Relaxed structures: Co4AuSn5

In Co4AuSn5, every Co atom was replaced by Mn, Ni or Ir. Each began in the structure of Co4AuSn5, and the atoms and the lattice relaxed within its symmetry.

Co4AuSn5 (P4/mmm), spin-polarized, unstable to distortion according to a learned potential, relaxed in PBEsol (GPAW):
{"group": "P4/mmm", "cell": {"a": 3.095, "c": 16.993}, "sites": [["Au", "1a", 0, 0, 0], ["Co", "2g", 0, 0, 0.2317], ["Co", "2g", 0, 0, 0.4091], ["Sn", "1d", 0.5, 0.5, 0.5], ["Sn", "2h", 0.5, 0.5, 0.1283], ["Sn", "2h", 0.5, 0.5, 0.3164]]}

Ir4AuSn5 (P4/mmm), held on the lattice of Co4AuSn5, relaxed in PBEsol (GPAW):
{"group": "P4/mmm", "cell": {"a": 3.095, "c": 16.989}, "sites": [["Au", "1a", 0, 0, 0], ["Ir", "2g", 0, 0, 0.2115], ["Ir", "2g", 0, 0, 0.4015], ["Sn", "1d", 0.5, 0.5, 0.5], ["Sn", "2h", 0.5, 0.5, 0.1109], ["Sn", "2h", 0.5, 0.5, 0.3056]]}
